Relaxed structures: TaPt2Se6

In TaPt2Se6, every Se atom was replaced by S or Te. Each began in the structure of TaPt2Se6, and the atoms and the lattice relaxed within its symmetry.

TaPt2Se6 (C2/m), unstable to distortion according to a learned potential, relaxed in rev-vdW-DF2 (VASP):
{"group": "C2/m", "cell": {"a": 18.891, "b": 3.69, "c": 5.684, "beta": 90.25}, "sites": [["Pt", "4i", 0.1652, 0.5, 0.0062], ["Se", "4i", 0.0548, 0.5, 0.2733], ["Se", "4i", 0.1131, 0, 0.7457], ["Se", "4i", 0.2246, 0, 0.2391], ["Ta", "2a", 0, 0, 0]]}

TaPt2Se6 (C2/m), unstable to distortion according to a learned potential, relaxed in optB88-vdW (CP2K):
{"group": "C2/m", "cell": {"a": 19.095, "b": 3.723, "c": 5.814, "beta": 90.17}, "sites": [["Pt", "4i", 0.1655, 0.5, 0.0054], ["Se", "4i", 0.0547, 0.5, 0.2657], ["Se", "4i", 0.1124, 0, 0.7507], ["Se", "4i", 0.2243, 0, 0.2364], ["Ta", "2a", 0, 0, 0]]}

TaPt2S6 (C2/m), unstable to distortion according to a learned potential, relaxed in rev-vdW-DF2 (VASP):
{"group": "C2/m", "cell": {"a": 18.041, "b": 3.534, "c": 5.437, "beta": 90.38}, "sites": [["Pt", "4i", 0.1654, 0.5, 0.0048], ["S", "4i", 0.0551, 0.5, 0.2664], ["S", "4i", 0.1131, 0, 0.7511], ["S", "4i", 0.2244, 0, 0.2329], ["Ta", "2a", 0, 0, 0]]}

TaPt2S6 (C2/m), unstable to distortion according to a learned potential, relaxed in optB88-vdW (CP2K):
{"group": "C2/m", "cell": {"a": 18.168, "b": 3.552, "c": 5.477, "beta": 90.3}, "sites": [["Pt", "4i", 0.1656, 0.5, 0.0044], ["S", "4i", 0.0547, 0.5, 0.2626], ["S", "4i", 0.1123, 0, 0.7524], ["S", "4i", 0.2241, 0, 0.234], ["Ta", "2a", 0, 0, 0]]}

TaPt2Te6 (C2/m), unstable to distortion according to a learned potential, relaxed in rev-vdW-DF2 (VASP):
{"group": "C2/m", "cell": {"a": 20.61, "b": 3.966, "c": 5.871, "beta": 90.28}, "sites": [["Pt", "4i", 0.1673, 0.5, 0.9899], ["Ta", "2a", 0, 0, 0], ["Te", "4i", 0.0556, 0.5, 0.7208], ["Te", "4i", 0.1144, 0, 0.2523], ["Te", "4i", 0.2243, 0, 0.7529]]}

TaPt2Te6 (C2/m), unstable to distortion according to a learned potential, relaxed in optB88-vdW (CP2K):
{"group": "C2/m", "cell": {"a": 20.807, "b": 4.013, "c": 6.182, "beta": 90.36}, "sites": [["Pt", "4i", 0.1671, 0.5, 0.9914], ["Ta", "2a", 0, 0, 0], ["Te", "4i", 0.0552, 0.5, 0.7325], ["Te", "4i", 0.1138, 0, 0.2446], ["Te", "4i", 0.2239, 0, 0.761]]}

TaPt2S6 (C2/m), held on the lattice of TaPt2Se6, relaxed in r2SCAN+D3(BJ) (VASP):
{"group": "C2/m", "cell": {"a": 18.837, "b": 3.671, "c": 5.763, "beta": 90.23}, "sites": [["Pt", "4i", 0.1679, 0.5, 0.0055], ["S", "4i", 0.0565, 0.5, 0.234], ["S", "4i", 0.1134, 0, 0.7838], ["S", "4i", 0.2239, 0, 0.2071], ["Ta", "2a", 0, 0, 0]]}

TaPt2S6 (C2/m), held on the lattice of TaPt2Se6, relaxed in rev-vdW-DF2 (VASP):
{"group": "C2/m", "cell": {"a": 18.891, "b": 3.69, "c": 5.684, "beta": 90.26}, "sites": [["Pt", "4i", 0.1675, 0.5, 0.0058], ["S", "4i", 0.0562, 0.5, 0.2397], ["S", "4i", 0.1132, 0, 0.7789], ["S", "4i", 0.2239, 0, 0.2116], ["Ta", "2a", 0, 0, 0]]}

TaPt2S6 (C2/m), held on the lattice of TaPt2Se6, relaxed in optB88-vdW (CP2K):
{"group": "C2/m", "cell": {"a": 19.095, "b": 3.723, "c": 5.814, "beta": 90.18}, "sites": [["Pt", "4i", 0.1675, 0.5, 0.0054], ["S", "4i", 0.0556, 0.5, 0.2327], ["S", "4i", 0.1121, 0, 0.7832], ["S", "4i", 0.2238, 0, 0.2092], ["Ta", "2a", 0, 0, 0]]}
